Relaxed structures: K4PdP2S8

In K4PdP2S8, every Pd atom was replaced by Ni, Cu or Pt. Each began in the structure of K4PdP2S8, and the atoms and the lattice relaxed within its symmetry.

K4PdP2S8 (P-1), relaxed in HSE06:
{"group": "P-1", "cell": {"a": 6.494, "b": 7.006, "c": 9.177, "alpha": 86.8, "beta": 83.26, "gamma": 85.06}, "sites": [["K", "2i", 0.2555, 0.7775, 0.5206], ["K", "2i", 0.2799, 0.3436, 0.1388], ["P", "2i", 0.1748, 0.2641, 0.741], ["Pd", "1a", 0, 0, 0], ["S", "2i", 0.1279, 0.8024, 0.1884], ["S", "2i", 0.2294, 0.5207, 0.8105], ["S", "2i", 0.2407, 0.2471, 0.5215], ["S", "2i", 0.3199, 0.0424, 0.8603]]}

K4PdP2S8 (P-1), relaxed in r2SCAN+rVV10:
{"group": "P-1", "cell": {"a": 6.333, "b": 6.812, "c": 8.935, "alpha": 88.44, "beta": 81.87, "gamma": 84.41}, "sites": [["K", "2i", 0.2485, 0.7852, 0.529], ["K", "2i", 0.2963, 0.334, 0.1412], ["P", "2i", 0.1728, 0.2722, 0.7372], ["Pd", "1a", 0, 0, 0], ["S", "2i", 0.1369, 0.8072, 0.1923], ["S", "2i", 0.2177, 0.5331, 0.8215], ["S", "2i", 0.2447, 0.2633, 0.5098], ["S", "2i", 0.329, 0.0412, 0.8493]]}

K4PdP2S8 (P-1), relaxed in B3LYP:
{"group": "P-1", "cell": {"a": 6.603, "b": 7.19, "c": 9.312, "alpha": 86.41, "beta": 84.44, "gamma": 86.34}, "sites": [["K", "2i", 0.2566, 0.7816, 0.5196], ["K", "2i", 0.2716, 0.3562, 0.1387], ["P", "2i", 0.1783, 0.2646, 0.7418], ["Pd", "1a", 0, 0, 0], ["S", "2i", 0.1227, 0.8005, 0.1898], ["S", "2i", 0.2359, 0.5199, 0.8054], ["S", "2i", 0.2422, 0.2418, 0.5254], ["S", "2i", 0.3191, 0.0518, 0.8668]]}

K4NiP2S8 (P-1), relaxed in PBEsol:
{"group": "P-1", "cell": {"a": 6.343, "b": 6.793, "c": 8.976, "alpha": 86.37, "beta": 81.61, "gamma": 84.68}, "sites": [["K", "2i", 0.2599, 0.7718, 0.5099], ["K", "2i", 0.2815, 0.3318, 0.1379], ["Ni", "1a", 0, 0, 0], ["P", "2i", 0.1705, 0.2639, 0.7417], ["S", "2i", 0.1384, 0.8111, 0.1733], ["S", "2i", 0.2283, 0.5279, 0.8116], ["S", "2i", 0.2365, 0.2493, 0.5145], ["S", "2i", 0.3116, 0.029, 0.8637]]}

K4NiP2S8 (P-1), relaxed in r2SCAN:
{"group": "P-1", "cell": {"a": 6.45, "b": 6.911, "c": 8.976, "alpha": 86.3, "beta": 79.91, "gamma": 83.42}, "sites": [["K", "2i", 0.2708, 0.7666, 0.5019], ["K", "2i", 0.2787, 0.3242, 0.1351], ["Ni", "1a", 0, 0, 0], ["P", "2i", 0.1683, 0.2575, 0.7369], ["S", "2i", 0.138, 0.8049, 0.17], ["S", "2i", 0.2292, 0.2413, 0.5091], ["S", "2i", 0.2339, 0.513, 0.8034], ["S", "2i", 0.3093, 0.0224, 0.8529]]}

K4NiP2S8 (P-1), relaxed in r2SCAN+rVV10:
{"group": "P-1", "cell": {"a": 6.351, "b": 6.805, "c": 8.868, "alpha": 87.03, "beta": 79.57, "gamma": 83.7}, "sites": [["K", "2i", 0.2669, 0.7712, 0.5062], ["K", "2i", 0.2896, 0.3254, 0.1357], ["Ni", "1a", 0, 0, 0], ["P", "2i", 0.1668, 0.2627, 0.7366], ["S", "2i", 0.1429, 0.809, 0.1718], ["S", "2i", 0.2264, 0.5225, 0.8094], ["S", "2i", 0.2315, 0.2496, 0.5054], ["S", "2i", 0.3139, 0.0261, 0.8501]]}

K4CuP2S8 (P-1), spin-polarized, relaxed in PBEsol:
{"group": "P-1", "cell": {"a": 6.366, "b": 6.725, "c": 9.038, "alpha": 87.36, "beta": 82.17, "gamma": 84.71}, "sites": [["Cu", "1a", 0, 0, 0], ["K", "2i", 0.2496, 0.776, 0.5204], ["K", "2i", 0.301, 0.3417, 0.1441], ["P", "2i", 0.1688, 0.272, 0.7456], ["S", "2i", 0.1391, 0.8099, 0.1876], ["S", "2i", 0.2094, 0.5423, 0.8218], ["S", "2i", 0.2452, 0.2573, 0.5206], ["S", "2i", 0.3261, 0.0478, 0.8662]]}

K4CuP2S8 (P-1), spin-polarized, relaxed in r2SCAN:
{"group": "P-1", "cell": {"a": 6.468, "b": 6.827, "c": 9.052, "alpha": 87.21, "beta": 81.18, "gamma": 84.08}, "sites": [["Cu", "1a", 0, 0, 0], ["K", "2i", 0.2541, 0.7758, 0.5179], ["K", "2i", 0.302, 0.3367, 0.1431], ["P", "2i", 0.1673, 0.2692, 0.7426], ["S", "2i", 0.1372, 0.806, 0.1868], ["S", "2i", 0.2109, 0.5328, 0.8181], ["S", "2i", 0.2418, 0.2552, 0.5174], ["S", "2i", 0.3227, 0.0449, 0.859]]}

K4CuP2S8 (P-1), spin-polarized, relaxed in r2SCAN+rVV10:
{"group": "P-1", "cell": {"a": 6.386, "b": 6.734, "c": 8.928, "alpha": 87.93, "beta": 80.59, "gamma": 84.0}, "sites": [["Cu", "1a", 0, 0, 0], ["K", "2i", 0.2519, 0.78, 0.5212], ["K", "2i", 0.3074, 0.336, 0.1432], ["P", "2i", 0.1666, 0.2721, 0.7409], ["S", "2i", 0.1408, 0.8088, 0.1881], ["S", "2i", 0.2071, 0.5385, 0.822], ["S", "2i", 0.2431, 0.2612, 0.512], ["S", "2i", 0.3269, 0.0452, 0.8545]]}

K4PtP2S8 (P-1), relaxed in PBEsol:
{"group": "P-1", "cell": {"a": 6.311, "b": 6.869, "c": 9.02, "alpha": 88.05, "beta": 83.64, "gamma": 85.22}, "sites": [["K", "2i", 0.2492, 0.7842, 0.5296], ["K", "2i", 0.2818, 0.3399, 0.1395], ["P", "2i", 0.1772, 0.2699, 0.7382], ["Pt", "1a", 0, 0, 0], ["S", "2i", 0.1342, 0.8078, 0.1905], ["S", "2i", 0.2279, 0.5307, 0.8181], ["S", "2i", 0.2445, 0.2574, 0.514], ["S", "2i", 0.3253, 0.038, 0.857]]}

K4PtP2S8 (P-1), relaxed in r2SCAN:
{"group": "P-1", "cell": {"a": 6.406, "b": 6.949, "c": 9.049, "alpha": 87.76, "beta": 82.93, "gamma": 84.79}, "sites": [["K", "2i", 0.2534, 0.7815, 0.5261], ["K", "2i", 0.2802, 0.3336, 0.1397], ["P", "2i", 0.1762, 0.2667, 0.736], ["Pt", "1a", 0, 0, 0], ["S", "2i", 0.1319, 0.8041, 0.1894], ["S", "2i", 0.2318, 0.5214, 0.8144], ["S", "2i", 0.2408, 0.255, 0.5123], ["S", "2i", 0.3214, 0.0343, 0.8513]]}

K4PtP2S8 (P-1), relaxed in r2SCAN+rVV10:
{"group": "P-1", "cell": {"a": 6.309, "b": 6.852, "c": 8.939, "alpha": 88.34, "beta": 82.46, "gamma": 84.58}, "sites": [["K", "2i", 0.2489, 0.7855, 0.5295], ["K", "2i", 0.2882, 0.3324, 0.1405], ["P", "2i", 0.176, 0.271, 0.7352], ["Pt", "1a", 0, 0, 0], ["S", "2i", 0.1358, 0.8064, 0.1915], ["S", "2i", 0.2259, 0.5287, 0.8193], ["S", "2i", 0.2444, 0.2622, 0.5084], ["S", "2i", 0.327, 0.0362, 0.8489]]}

K4PtP2S8 (P-1), relaxed in B3LYP:
{"group": "P-1", "cell": {"a": 6.603, "b": 7.263, "c": 9.241, "alpha": 86.61, "beta": 84.8, "gamma": 86.68}, "sites": [["K", "2i", 0.2589, 0.7851, 0.5225], ["K", "2i", 0.26, 0.3554, 0.1386], ["P", "2i", 0.1808, 0.2619, 0.7381], ["Pt", "1a", 0, 0, 0], ["S", "2i", 0.1209, 0.7998, 0.1884], ["S", "2i", 0.2392, 0.2397, 0.52], ["S", "2i", 0.2463, 0.5122, 0.8029], ["S", "2i", 0.3159, 0.045, 0.8626]]}
